Computed properties of BaSrZnO2Br2 (Cm)

BaSrZnO2Br2 was built from Ba2ZnO2Cl2 (C2/m) by replacing Cl by Br, then replacing 50% of the Ba by Sr in an ordered pattern.

Method
The geometry is from r2SCAN (our DFT code, 500 eV cutoff) under symmetry constraints. Single-point runs followed with the hybrid HSE06 (our DFT code). Values from PBEsol (our DFT code) follow a separate relaxation.

Computing times, on virtual CPUs of a shared AMD EPYC server
Method | k-points | One run
r2SCAN (our DFT code) | 7×7×4 | 1.7 min on 1 CPU
PBEsol (our DFT code) | 7×7×4 | 63 s on 1 CPU
r2SCAN+D4 (our DFT code) | 7×7×4 | 2 min on 2 CPUs
MS-PBEl (VASP) | 7×7×4 | not given
RS-DDH (VASP) | 4×4×2 | not given
HSE06 (our DFT code) | 4×4×2 | 50 s on 1 CPU
HSE06+BSE (VASP) | 6×6×3 | not given
One run is the wall time to compute the 7-atom cell from scratch, at fixed geometry with those k-points, plus any analysis of its bands, orbitals and charges, which differs between methods. One run of RS-DDH (VASP) leaves out the run for its permittivity. The time of a method with +BSE in its name includes its semilocal bands and screening, but not the run whose gap it borrows.

The formation energy's elemental references include the Br2 molecule.

Properties
Property | Method and value
Band gap (eV) | r2SCAN gives 4.28, HSE06 gives 5.12, PBEsol gives 3.68
Formation energy (eV/atom) | r2SCAN gives −2.445, PBEsol gives −2.250
Volume per atom (Å³) | r2SCAN gives 23.56, PBEsol gives 22.74
Mean static permittivity | r2SCAN gives 10.8, PBEsol gives 11.8
Bulk modulus (GPa) | PBEsol gives 41
Harmonic-mean electron mass (m_e) | r2SCAN gives 0.395, PBEsol gives 0.363

In r2SCAN the gap is indirect; the valence edge is mainly O p. Excitons were added by the Bethe-Salpeter equation (HSE06+BSE, in VASP), on PBEsol bands moved rigidly to the gap of HSE06. The equation's k-mesh and limited bands can put its refractive index 5% off, or 10% near the absorption edge. HSE06's gap is often 1 to 3 eV too narrow in a wide-gap crystal, and about 1 eV in a thin film, which puts the excitons too low by as much, and an index up to 15% too high. In HSE06+BSE, the mean refractive index at 589 nm is 2.07.

Stability
At 0 K, r2SCAN finds no imaginary vibration at the zone centre. Its r2SCAN energy of mixing from Ba2ZnO2Br2 and Sr2ZnO2Br2 in the C2/m structure is +7 meV/atom.

Structure
The crystal is monoclinic, Cm (No. 8), with a = 11.659 Å, b = 4.125 Å, c = 8.064 Å, β = 121.7°. Its sites are O 2a (0.1674, 0, 0.050), 2a (0.8247, 0, 0.929); Br 2a (0.4317, 0, 0.661), 2a (0.5767, 0, 0.368); Zn 2a (0.9941, 0, 0.981); Sr 2a (0.2003, 0, 0.772); Ba 2a (0.8051, 0, 0.240). Ba has 5 Br at 3.32 to 3.56 and 3 O at 2.57 to 2.64 Å; Sr has 5 Br at 3.26 to 3.47 and 3 O at 2.45 to 2.46 Å; Zn has 2 Br at 3.08 and 2 O at 1.79 Å.